Relaxed structures: RhAl2

In RhAl2, every Rh atom was replaced by Ni or Ir. Each began in the structure of RhAl2, and the atoms and the lattice relaxed within its symmetry.

RhAl2 (Fm-3m), relaxed in PBEsol (VASP):
{"group": "Fm-3m", "cell": {"a": 5.819}, "sites": [["Al", "8c", 0.25, 0.25, 0.25], ["Rh", "4a", 0, 0, 0]]}

RhAl2 (Fm-3m), relaxed in LDA (GPAW):
{"group": "Fm-3m", "cell": {"a": 5.782}, "sites": [["Al", "8c", 0.25, 0.25, 0.25], ["Rh", "4a", 0, 0, 0]]}

RhAl2 (Fm-3m), relaxed in r2SCAN (GPAW):
{"group": "Fm-3m", "cell": {"a": 5.843}, "sites": [["Al", "8c", 0.25, 0.25, 0.25], ["Rh", "4a", 0, 0, 0]]}

NiAl2 (Fm-3m), relaxed in PBEsol (VASP):
{"group": "Fm-3m", "cell": {"a": 5.632}, "sites": [["Al", "8c", 0.25, 0.25, 0.25], ["Ni", "4a", 0, 0, 0]]}

IrAl2 (Fm-3m), relaxed in PBEsol (VASP):
{"group": "Fm-3m", "cell": {"a": 5.848}, "sites": [["Al", "8c", 0.25, 0.25, 0.25], ["Ir", "4a", 0, 0, 0]]}

NiAl2 (Fm-3m), held on the lattice of RhAl2, spin-polarized, relaxed in PBEsol (VASP):
{"group": "Fm-3m", "cell": {"a": 5.82}, "sites": [["Al", "8c", 0.25, 0.25, 0.25], ["Ni", "4a", 0, 0, 0]]}

NiAl2 (Fm-3m), held on the lattice of RhAl2, spin-polarized, relaxed in LDA (GPAW):
{"group": "Fm-3m", "cell": {"a": 5.782}, "sites": [["Al", "8c", 0.25, 0.25, 0.25], ["Ni", "4a", 0, 0, 0]]}
